Relaxed structures: CoNi2Te2

Films of CoNi2Te2 were cut with (010) or (110) faces. Each has the bulk's composition, and bare surfaces. Indices refer to the conventional cell of the ordered crystal (Ibam). The in-plane lattice was held at the bulk's, and all atoms relaxed.

CoNi2Te2 (Ibam), relaxed in r2SCAN+rVV10:
{"group": "Ibam", "cell": {"a": 5.962, "b": 10.392, "c": 5.153}, "sites": [["Co", "4a", 0, 0, 0.25], ["Ni", "8j", 0.1524, 0.3939, 0.5], ["Te", "8j", 0.2429, 0.1441, 0.5]]}

The (010) surface of CoNi2Te2 (Ibam), 10.4 Å film, relaxed in r2SCAN+rVV10:
20
Lattice="5.1532 0 0 0 5.9622 0 0 0 21.2204" pbc="T T F"
Te 2.577 1.539 6.413
Te 0 4.423 6.413
Ni 0 0.809 7.134
Ni 2.577 5.153 7.134
Co 1.288 2.981 7.992
Co 3.865 2.981 7.992
Ni 2.577 0.923 9.082
Ni 0 5.039 9.082
Te 0 1.557 9.546
Te 2.577 4.405 9.546
Te 2.577 1.424 11.675
Te 0 4.538 11.675
Ni 0 2.058 12.138
Ni 2.577 3.904 12.138
Co 1.288 0 13.228
Co 3.865 0 13.228
Ni 2.577 2.172 14.086
Ni 0 3.79 14.086
Te 0 1.442 14.807
Te 2.577 4.52 14.807

The (110) surface of CoNi2Te2 (Ibam), 10.3 Å film, relaxed in r2SCAN:
20
Lattice="5.1779 0 0 -2.589 6.0185 0 0 0 22.8275" pbc="T T F"
Te 0 2.732 6.69
Ni 2.589 1.988 7.035
Ni 0 5.034 7.79
Te 2.589 5.146 8.173
Co -1.286 3.08 8.846
Co 1.286 3.08 8.846
Te 2.589 1.018 9.364
Ni 0 1.054 9.984
Te 0 3.606 10.879
Ni 2.589 3.01 11.111
Ni 2.589 0.105 11.717
Te 2.589 5.528 11.949
Ni 0 2.061 12.844
Te 2.589 2.097 13.463
Co 1.286 0.035 13.982
Co 3.892 0.035 13.982
Te 0 3.988 14.655
Ni 2.589 4.1 15.037
Ni 2.589 1.128 15.792
Te 0 0.384 16.138

The (110) surface of CoNi2Te2 (Ibam), 10.3 Å film, relaxed in PBEsol:
20
Lattice="5.1078 0 0 -2.5539 5.9676 0 0 0 22.8275" pbc="T T F"
Te 0 2.664 6.726
Ni 2.554 1.871 7.053
Ni 0 4.998 7.768
Te 2.554 5.132 8.226
Co -1.275 3.062 8.85
Co 1.275 3.062 8.85
Te 2.554 0.99 9.366
Ni 0 1.063 10.068
Te 0 3.623 10.862
Ni 2.554 2.933 11.115
Ni 2.554 0.156 11.713
Te 2.554 5.434 11.965
Ni 0 2.025 12.759
Te 2.554 2.099 13.461
Co 1.275 0.027 13.978
Co 3.833 0.027 13.978
Te 0 3.924 14.602
Ni 2.554 4.058 15.059
Ni 2.554 1.218 15.774
Te 0 0.425 16.101

The (110) surface of CoNi2Te2 (Ibam), 10.3 Å film, relaxed in r2SCAN+rVV10:
20
Lattice="5.1532 0 0 -2.5766 5.9902 0 0 0 22.8275" pbc="T T F"
Te 0 2.707 6.701
Ni 2.577 1.943 7.048
Ni 0 5.017 7.789
Te 2.577 5.13 8.183
Co -1.281 3.066 8.85
Co 1.281 3.066 8.85
Te 2.577 1.008 9.377
Ni 0 1.051 9.999
Te 0 3.597 10.877
Ni 2.577 2.993 11.11
Ni 2.577 0.108 11.717
Te 2.577 5.493 11.95
Ni 0 2.049 12.829
Te 2.577 2.092 13.451
Co 1.281 0.034 13.977
Co 3.873 0.034 13.977
Te 0 3.96 14.645
Ni 2.577 4.074 15.038
Ni 2.577 1.157 15.779
Te 0 0.393 16.127
